Relaxed structures: W3S4Se2

In a sheet of W3S4Se2, every W atom was replaced by Nb, Mo or Re. Each began in the structure of W3S4Se2, and the atoms and the in-plane lattice relaxed within its symmetry.

A sheet of W3S4Se2, relaxed in PBE (GPAW):
9
Lattice="8.5358 -0.0001 0 -0.6109 3.1711 0 0 0 16.3085" pbc="T T F"
S 3.661 0.705 6.546
S 0.608 1.762 6.494
S 6.089 2.817 6.538
W 1.808 0.348 8.064
W 7.333 1.413 8.069
W 4.265 2.466 8.096
S 0.609 1.762 9.618
Se 3.626 0.699 9.809
Se 6.122 2.824 9.803

A sheet of Nb3S4Se2, relaxed in PBE (GPAW):
9
Lattice="8.9629 0.0009 0 -0.641 3.3277 0 0 0 16.3517" pbc="T T F"
S 0.669 1.854 6.508
S 3.821 0.736 6.6
S 6.389 2.956 6.6
Nb 1.853 0.357 8.094
Nb 7.757 1.494 8.07
Nb 4.466 2.586 8.096
S 0.643 1.849 9.659
Se 3.809 0.734 9.827
Se 6.423 2.963 9.797

A sheet of Re3S4Se2, unstable to distortion according to a learned potential, relaxed in PBE (GPAW):
9
Lattice="8.6769 0.066 0 -0.5964 3.096 0 0 0 16.2839" pbc="T T F"
S 0.616 1.724 6.386
S 6.318 2.823 6.513
S 3.62 0.697 6.743
Re 1.552 0.299 8.052
Re 7.581 1.46 8.06
Re 4.592 2.49 8.053
Se 3.601 0.694 9.591
S 0.619 1.725 9.73
Se 6.301 2.819 9.824

A sheet of Re3S4Se2, held on the lattice of W3S4Se2, relaxed in PBE (GPAW):
9
Lattice="8.5364 0 0 -0.6109 3.1711 0 0 0 16.3085" pbc="T T F"
S 0.61 1.762 6.407
S 6.202 2.839 6.526
S 3.555 0.685 6.751
Re 1.507 0.29 8.062
Re 7.429 1.431 8.07
Re 4.486 2.509 8.062
Se 3.541 0.682 9.601
S 0.613 1.762 9.728
Se 6.18 2.835 9.83
